Relaxed structures: BeNi

In BeNi, every Ni atom was replaced by Ti, Co, Pd or Au. Each began in the structure of BeNi, and the atoms and the lattice relaxed within its symmetry.

BeTi (Pm-3m), relaxed in PBE (Quantum ESPRESSO):
{"group": "Pm-3m", "cell": {"a": 2.933}, "sites": [["Be", "1a", 0, 0, 0], ["Ti", "1b", 0.5, 0.5, 0.5]]}

BeAu (Pm-3m), relaxed in r2SCAN (VASP):
{"group": "Pm-3m", "cell": {"a": 2.946}, "sites": [["Au", "1b", 0.5, 0.5, 0.5], ["Be", "1a", 0, 0, 0]]}
